Relaxed structures: BaPb2F6

In BaPb2F6, every Pb atom was replaced by Ca, Ge, Cd or Sn. Each began in the structure of BaPb2F6, and the atoms and the lattice relaxed within its symmetry.

BaPb2F6 (Immm), relaxed in optB88-vdW (SIESTA):
{"group": "Immm", "cell": {"a": 4.303, "b": 6.061, "c": 12.825}, "sites": [["Ba", "2a", 0, 0, 0], ["F", "4h", 0, 0.2413, 0.5], ["F", "8l", 0, 0.2555, 0.1709], ["Pb", "4i", 0, 0, 0.332]]}

BaCa2F6 (Immm), relaxed in r2SCAN (our DFT code):
{"group": "Immm", "cell": {"a": 4.042, "b": 5.767, "c": 11.937}, "sites": [["Ba", "2a", 0, 0, 0], ["Ca", "4i", 0, 0, 0.3298], ["F", "4h", 0, 0.2202, 0.5], ["F", "8l", 0, 0.2661, 0.1779]]}

BaCa2F6 (Immm), relaxed in PBEsol (our DFT code):
{"group": "Immm", "cell": {"a": 4.025, "b": 5.726, "c": 11.883}, "sites": [["Ba", "2a", 0, 0, 0], ["Ca", "4i", 0, 0, 0.3298], ["F", "4h", 0, 0.2216, 0.5], ["F", "8l", 0, 0.2653, 0.1775]]}

BaCa2F6 (Immm), relaxed in r2SCAN+rVV10 (our DFT code):
{"group": "Immm", "cell": {"a": 4.022, "b": 5.746, "c": 11.879}, "sites": [["Ba", "2a", 0, 0, 0], ["Ca", "4i", 0, 0, 0.3299], ["F", "4h", 0, 0.2199, 0.5], ["F", "8l", 0, 0.2666, 0.1779]]}

BaCa2F6 (Immm), relaxed in optB88-vdW (SIESTA):
{"group": "Immm", "cell": {"a": 4.076, "b": 5.801, "c": 12.024}, "sites": [["Ba", "2a", 0, 0, 0], ["Ca", "4i", 0, 0, 0.3299], ["F", "4h", 0, 0.221, 0.5], ["F", "8l", 0, 0.2659, 0.1778]]}

BaGe2F6 (Immm), unstable to distortion according to a learned potential, relaxed in PBEsol (our DFT code):
{"group": "Immm", "cell": {"a": 4.236, "b": 5.565, "c": 12.005}, "sites": [["Ba", "2a", 0, 0, 0], ["F", "4h", 0, 0.2394, 0.5], ["F", "8l", 0, 0.2509, 0.1883], ["Ge", "4i", 0, 0, 0.32]]}

BaGe2F6 (Immm), unstable to distortion according to a learned potential, relaxed in r2SCAN+rVV10 (our DFT code):
{"group": "Immm", "cell": {"a": 4.314, "b": 5.557, "c": 12.261}, "sites": [["Ba", "2a", 0, 0, 0], ["F", "4h", 0, 0.2475, 0.5], ["F", "8l", 0, 0.2393, 0.193], ["Ge", "4i", 0, 0, 0.3145]]}

BaGe2F6 (Immm), unstable to distortion according to a learned potential, relaxed in optB88-vdW (SIESTA):
{"group": "Immm", "cell": {"a": 4.219, "b": 5.729, "c": 12.016}, "sites": [["Ba", "2a", 0, 0, 0], ["F", "4h", 0, 0.231, 0.5], ["F", "8l", 0, 0.2612, 0.1829], ["Ge", "4i", 0, 0, 0.3258]]}

BaCd2F6 (Immm), unstable to distortion according to a learned potential, relaxed in PBEsol (our DFT code):
{"group": "Immm", "cell": {"a": 4.04, "b": 5.702, "c": 11.682}, "sites": [["Ba", "2a", 0, 0, 0], ["Cd", "4i", 0, 0, 0.3292], ["F", "4h", 0, 0.221, 0.5], ["F", "8l", 0, 0.2679, 0.179]]}

BaCd2F6 (Immm), unstable to distortion according to a learned potential, relaxed in r2SCAN+rVV10 (our DFT code):
{"group": "Immm", "cell": {"a": 4.022, "b": 5.716, "c": 11.656}, "sites": [["Ba", "2a", 0, 0, 0], ["Cd", "4i", 0, 0, 0.3292], ["F", "4h", 0, 0.2188, 0.5], ["F", "8l", 0, 0.2698, 0.1795]]}

BaCd2F6 (Immm), unstable to distortion according to a learned potential, relaxed in optB88-vdW (SIESTA):
{"group": "Immm", "cell": {"a": 4.094, "b": 5.781, "c": 11.858}, "sites": [["Ba", "2a", 0, 0, 0], ["Cd", "4i", 0, 0, 0.3295], ["F", "4h", 0, 0.2214, 0.5], ["F", "8l", 0, 0.2682, 0.1788]]}

BaSn2F6 (Immm), unstable to distortion according to a learned potential, relaxed in PBEsol (our DFT code):
{"group": "Immm", "cell": {"a": 4.22, "b": 5.889, "c": 12.488}, "sites": [["Ba", "2a", 0, 0, 0], ["F", "4h", 0, 0.2397, 0.5], ["F", "8l", 0, 0.2556, 0.1753], ["Sn", "4i", 0, 0, 0.3297]]}

BaSn2F6 (Immm), unstable to distortion according to a learned potential, relaxed in r2SCAN+rVV10 (our DFT code):
{"group": "Immm", "cell": {"a": 4.24, "b": 5.875, "c": 12.523}, "sites": [["Ba", "2a", 0, 0, 0], ["F", "4h", 0, 0.2412, 0.5], ["F", "8l", 0, 0.2538, 0.1777], ["Sn", "4i", 0, 0, 0.3284]]}

BaSn2F6 (Immm), unstable to distortion according to a learned potential, relaxed in optB88-vdW (SIESTA):
{"group": "Immm", "cell": {"a": 4.272, "b": 5.992, "c": 12.657}, "sites": [["Ba", "2a", 0, 0, 0], ["F", "4h", 0, 0.2384, 0.5], ["F", "8l", 0, 0.2572, 0.1736], ["Sn", "4i", 0, 0, 0.3309]]}

BaCa2F6 (Immm), held on the lattice of BaPb2F6, relaxed in r2SCAN (our DFT code):
{"group": "Immm", "cell": {"a": 4.264, "b": 6.008, "c": 12.719}, "sites": [["Ba", "2a", 0, 0, 0], ["Ca", "4i", 0, 0, 0.3275], ["F", "4h", 0, 0.2252, 0.5], ["F", "8l", 0, 0.2603, 0.1784]]}

BaCa2F6 (Immm), held on the lattice of BaPb2F6, relaxed in PBEsol (our DFT code):
{"group": "Immm", "cell": {"a": 4.24, "b": 5.973, "c": 12.649}, "sites": [["Ba", "2a", 0, 0, 0], ["Ca", "4i", 0, 0, 0.327], ["F", "4h", 0, 0.227, 0.5], ["F", "8l", 0, 0.2592, 0.1782]]}

BaCa2F6 (Immm), held on the lattice of BaPb2F6, relaxed in r2SCAN+rVV10 (our DFT code):
{"group": "Immm", "cell": {"a": 4.242, "b": 5.979, "c": 12.653}, "sites": [["Ba", "2a", 0, 0, 0], ["Ca", "4i", 0, 0, 0.328], ["F", "4h", 0, 0.2245, 0.5], ["F", "8l", 0, 0.261, 0.1782]]}

BaCa2F6 (Immm), held on the lattice of BaPb2F6, relaxed in optB88-vdW (SIESTA):
{"group": "Immm", "cell": {"a": 4.302, "b": 6.061, "c": 12.825}, "sites": [["Ba", "2a", 0, 0, 0], ["Ca", "4i", 0, 0, 0.3279], ["F", "4h", 0, 0.2257, 0.5], ["F", "8l", 0, 0.2603, 0.178]]}
